Relaxed structures: BiSb3S3Te3

A uniaxial stress strained BiSb3S3Te3 along [100]. Positive strain is tensile. Indices refer to the conventional cell of the ordered crystal (Cm). On the hexagonal axes of the simpler crystal in which S and Sb aren't told apart, [100] is of the type <10-10>. The atoms and the rest of the lattice relaxed, so that the only stress is the imposed one.

BiSb3S3Te3 (R3m), -1% uniaxial strain along [100], relaxed in PBE+D3(BJ):
{"group": "Cm", "cell": {"a": 7.057, "b": 4.128, "c": 19.204, "beta": 97.4}, "sites": [["Bi", "2a", 0.2949, 0.5, 0.3833], ["S", "2a", 0.1044, 0, 0.3106], ["S", "2a", 0.3925, 0.5, 0.6754], ["S", "2a", 0.3958, 0, 0.1859], ["Sb", "2a", 0.201, 0, 0.6054], ["Sb", "2a", 0.2039, 0.5, 0.1177], ["Sb", "2a", 0.3003, 0, 0.9022], ["Te", "2a", 0.0004, 0.5, 0.4995], ["Te", "2a", 0.0039, 0, 0.0114], ["Te", "2a", 0.103, 0.5, 0.8085]]}

BiSb3S3Te3 (R3m), -2% uniaxial strain along [100], relaxed in PBE+D3(BJ):
{"group": "Cm", "cell": {"a": 6.985, "b": 4.143, "c": 19.283, "beta": 97.7}, "sites": [["Bi", "2a", 0.2955, 0.5, 0.3835], ["S", "2a", 0.1052, 0, 0.3106], ["S", "2a", 0.3932, 0.5, 0.6754], ["S", "2a", 0.3961, 0, 0.1859], ["Sb", "2a", 0.2005, 0, 0.6053], ["Sb", "2a", 0.202, 0.5, 0.1175], ["Sb", "2a", 0.2999, 0, 0.9022], ["Te", "2a", 0.0009, 0.5, 0.4995], ["Te", "2a", 0.0037, 0, 0.0113], ["Te", "2a", 0.1029, 0.5, 0.8086]]}

BiSb3S3Te3 (R3m), -3% uniaxial strain along [100], relaxed in PBE+D3(BJ):
{"group": "Cm", "cell": {"a": 6.914, "b": 4.159, "c": 19.36, "beta": 98.03}, "sites": [["Bi", "2a", 0.2962, 0.5, 0.3837], ["S", "2a", 0.1058, 0, 0.3107], ["S", "2a", 0.3939, 0.5, 0.6755], ["S", "2a", 0.3965, 0, 0.1859], ["Sb", "2a", 0.2002, 0, 0.6053], ["Sb", "2a", 0.2004, 0.5, 0.1173], ["Sb", "2a", 0.2994, 0, 0.9022], ["Te", "2a", 0.0014, 0.5, 0.4996], ["Te", "2a", 0.0036, 0, 0.0112], ["Te", "2a", 0.1027, 0.5, 0.8086]]}

BiSb3S3Te3 (R3m), -3% uniaxial strain along [100], other dimensions held, relaxed in PBE+D3(BJ):
{"group": "Cm", "cell": {"a": 6.914, "b": 4.113, "c": 19.092, "beta": 96.9}, "sites": [["Bi", "2a", 0.2025, 0, 0.6175], ["S", "2a", 0.108, 0.5, 0.8119], ["S", "2a", 0.1106, 0, 0.3228], ["S", "2a", 0.391, 0.5, 0.6917], ["Sb", "2a", 0.1975, 0.5, 0.0984], ["Sb", "2a", 0.3006, 0, 0.8815], ["Sb", "2a", 0.3023, 0.5, 0.3942], ["Te", "2a", 0.3922, 0, 0.1931], ["Te", "2a", 0.4964, 0.5, 0.9883], ["Te", "2a", 0.499, 0, 0.5006]]}
